Computed properties of WPt3Ni (C2/c)

The starting structure is a calculated one from the Alexandria database (agm005866429).

How was it computed?
Our DFT code relaxed the cell in r2SCAN, with our DFT code's soft PAW datasets, plane waves to 500 eV, Gaussian smearing of 0.1 eV. That geometry also served for the hybrid HSE06 (our DFT code). A copy was also relaxed with PBEsol (our DFT code).

Computing times, on virtual CPUs of a shared AMD EPYC server
Method | k-points | One run
r2SCAN (our DFT code) | 8×8×7 | 2.4 min on 1 CPU
r2SCAN (VASP) | 8×8×7 | not given
PBEsol (our DFT code) | 8×8×7 | 1.8 min on 1 CPU
r2SCAN (our DFT code, second run) | 8×8×7 | 59 s on 2 CPUs
HSE06 (our DFT code) | 8×8×7 | 53 s on 16 CPUs
HISS (our DFT code) | 8×8×7 | 60 s on 16 CPUs
One run is the wall time to compute the 10-atom cell from scratch, at fixed geometry with those k-points, plus any analysis of its bands, orbitals and charges, which differs between methods.

The properties listed below are for a state with no moment on Ni. HSE06 tends to make a metal's bands too wide and its moments too large, so a GGA is often nearer to measurement. The density of states is a broadened average over interpolated bands, and can be 20% or more from the value at the Fermi level itself.

Where are the atoms?
The crystal is monoclinic (C2/c). Its primitive cell in POSCAR format:
WPt3Ni
1.0
2.3513 -6.9036 0.0027
2.3513 6.9036 0.0027
-1.5468 0 4.4255
Ni W Pt
2 2 6
Direct
0.6535 0.3465 0.25
0.3465 0.6535 0.75
0.8511 0.1489 0.25
0.1489 0.8511 0.75
0.4438 0.5562 0.25
0.5562 0.4438 0.75
0.2491 0.7509 0.25
0.7509 0.2491 0.75
0.0534 0.9466 0.25
0.9466 0.0534 0.75

What does the calculation predict?
Property | r2SCAN | HSE06 | PBEsol
Formation energy (eV/atom) | −0.235 | n/a | −0.260
Volume per atom (Å³) | 14.37 | n/a | 14.18
Bulk modulus (GPa) | n/a | n/a | 296
Density of states at E_F (states/eV per atom) | 0.79 | 0.52 | 0.84
Shear modulus (GPa) | n/a | n/a | 122

It has no band gap in r2SCAN, and the states at the Fermi level are mainly Pt d and Ni d. It has none in HSE06 or HISS either. The machine-learned potential SevenNet-0 disagrees on the shear modulus, giving 56 GPa.

What is known of its stability?
At 0 K, PBEsol finds no imaginary vibration at the zone centre.